Relaxed structures: PdNiGeSi

Films of PdNiGeSi with (100) faces were cut to different thicknesses. Each has the bulk's composition, and bare surfaces. Indices refer to the conventional cell of the ordered crystal (Pmn21). The in-plane lattice was held at the bulk's, and all atoms relaxed.

The (100) surface of PdNiGeSi (Pmn21), 3.4 Å film, relaxed in PBEsol (VASP):
8
Lattice="5.4562 0 0 0 5.9136 0 0 0 14.7229" pbc="T T F"
Ge 0.218 3.354 6.262
Pd 1.234 1.036 6.505
Ni 4.139 1.699 6.862
Si 3.104 5.738 7.202
Si 2.352 2.781 7.52
Ni 1.317 4.656 7.861
Pd 4.223 3.993 8.217
Ge 5.238 0.397 8.461

The (100) surface of PdNiGeSi (Pmn21), 5.2 Å film, relaxed in PBEsol (VASP):
12
Lattice="5.4562 0 0 0 5.9136 0 0 0 16.4458" pbc="T T F"
Pd 1.315 1.115 6.485
Ge 0.353 3.384 6.569
Si 3.148 5.64 6.691
Ni 4.018 1.79 6.858
Ge 5.225 0.397 8.223
Si 2.294 2.456 8.223
Pd 4.042 4.045 8.223
Ni 1.471 4.726 8.223
Ni 4.018 1.79 9.588
Si 3.148 5.64 9.755
Ge 0.353 3.384 9.877
Pd 1.315 1.115 9.96

The (100) surface of PdNiGeSi (Pmn21), 6.9 Å film, relaxed in PBEsol (VASP):
16
Lattice="5.4562 0 0 0 5.9136 0 0 0 18.1688" pbc="T T F"
Ge 0.397 3.435 6.489
Pd 1.28 1.101 6.556
Si 3.125 5.635 6.702
Ni 4.037 1.788 6.804
Si 2.335 2.472 8.165
Pd 4.057 4.049 8.194
Ni 1.451 4.74 8.239
Ge 5.132 0.433 8.289
Ni 4.005 1.784 9.93
Ge 0.325 3.39 9.88
Pd 1.399 1.092 9.974
Si 3.121 5.429 10.004
Ni 1.419 4.745 11.364
Si 2.331 2.678 11.467
Pd 4.176 4.058 11.613
Ge 5.059 0.479 11.68
